Relaxed structures: Nb4CN3

In Nb4CN3, every N atom was replaced by O, P or As. Each began in the structure of Nb4CN3, and the atoms and the lattice relaxed within its symmetry.

Nb4CO3 (Pmmm), held on the lattice of Nb4CN3, relaxed in PBEsol (Quantum ESPRESSO):
{"group": "Pmmm", "cell": {"a": 3.102, "b": 4.388, "c": 6.246}, "sites": [["C", "1h", 0.5, 0.5, 0.5], ["Nb", "1b", 0.5, 0, 0], ["Nb", "1d", 0.5, 0, 0.5], ["Nb", "2r", 0, 0.5, 0.2686], ["O", "1f", 0.5, 0.5, 0], ["O", "2q", 0, 0, 0.2524]]}
